Computed properties of BaAlGa2Si (I4mm)

This crystal was built from BaGa3Si (I4mm) by replacing 33.3% of the Ga by Al in an ordered pattern.

Method
r2SCAN: meta-GGA DFT (our DFT code), gave the structure
HSE06: hybrid DFT (our DFT code), relaxed for itself
PBEsol: plane-wave DFT (our DFT code), relaxed for itself
PET-MAD-S 1.6: machine-learned potential, relaxed for itself

Computing times, on virtual CPUs of a shared AMD EPYC server
Method | k-points | One run
r2SCAN (our DFT code) | 9×9×9 | 56 s on 1 CPU
r2SCAN (VASP) | 9×9×9 | not given
PBEsol (our DFT code) | 9×9×9 | 36 s on 1 CPU
MS2 (GPAW) | 9×9×9 | not given
TM (VASP) | 9×9×9 | not given
HSE06 (our DFT code) | 7×7×7 | 41 s on 4 CPUs
PET-MAD-S 1.6 | n/a | under 1 s on 1 CPU
One run is the wall time to compute the 5-atom cell from scratch, at fixed geometry with those k-points, plus any analysis of its bands, orbitals and charges, which differs between methods.

HSE06 tends to make a metal's bands too wide and its moments too large, so a GGA is often nearer to measurement. The density of states is a broadened average over interpolated bands, and can be 20% or more from the value at the Fermi level itself.

Structure
data_BaAlGa2Si
_symmetry_space_group_name_H-M 'I4mm'
_symmetry_Int_Tables_number 107
_cell_length_a 4.662
_cell_length_b 4.662
_cell_length_c 10.25
_cell_angle_alpha 90
_cell_angle_beta 90
_cell_angle_gamma 90
loop_
_atom_site_label
_atom_site_fract_x
_atom_site_fract_y
_atom_site_fract_z
Si1 0 0 0.3764
Al1 0 0 0.6262
Ga1 0 0.5 0.2528
Ba1 0 0 0.998

Properties
Property | r2SCAN | HSE06 | PBEsol | PET-MAD-S 1.6
Formation energy (eV/atom) | −0.371 | −0.349 | −0.371 | −0.380
Volume per atom (Å³) | 22.28 | 22.28 | 21.61 | 22.15
Bulk modulus (GPa) | n/a | 58 | 60 | 55
Density of states within 0.4 eV of E_F (states/eV per atom) | 0.25 | 0.23 | 0.29 | n/a
Shear modulus (GPa) | n/a | 34 | 40 | 30
Debye temperature from elasticity (K) | n/a | 307 | 330 | 290

It has no band gap in r2SCAN. It has none in HSE06 either.

Stability
At 0 K, r2SCAN finds no imaginary vibration at the zone centre.